Computed properties of ZrTiRuN (P-6m2)

This crystal was derived from ZrTiAlN (P-6m2; itself made from Zr2AlN by substitution) by replacing Al by Ru.

How was it computed?
PBEsol: plane-wave DFT (VASP), gave the structure
MACE-MPA-0: machine-learned potential, relaxed for itself
r2SCAN: meta-GGA DFT (VASP), relaxed for itself

Computing times, on virtual CPUs of a shared server
Method | k-points | One run
PBEsol (VASP) | 14×14×3 | 2.2 min on 2 CPUs
r2SCAN (VASP) | 14×14×3 | 2.6 min on 4 CPUs
MACE-MPA-0 | n/a | under 1 s on 1 CPU
One run is the wall time to compute the 8-atom cell from scratch, at fixed geometry with those k-points, plus any analysis of its bands, orbitals and charges, which differs between methods.

The density of states is a broadened average over interpolated bands, and can be 20% or more from the value at the Fermi level itself.

Where are the atoms?
{"space_group": "P-6m2 (No. 187)", "abc_angstrom": [3.041, 3.041, 13.331], "angles": [90, 90, 120], "sites": [["N", "2g", 0, 0, 0.2347], ["Ru", "1e", 0.6667, 0.3333, 0], ["Ru", "1d", 0.3333, 0.6667, 0.5], ["Ti", "2h", 0.3333, 0.6667, 0.1485], ["Zr", "2i", 0.6667, 0.3333, 0.3395]]}

What does the calculation predict?
Method | Formation energy (eV/atom) | Volume per atom (Å³) | Bulk modulus (GPa) | Density of states at E_F (states/eV per atom)
PBEsol | −1.050 | 13.34 | n/a | 0.58
MACE-MPA-0 | −0.992 | 13.84 | 170 | n/a
r2SCAN | −1.077 | 13.69 | n/a | 0.50

It has no band gap in PBEsol.

What is known of its stability?
At 0 K, MACE-MPA-0 finds no imaginary vibration in a supercell of 32 atoms.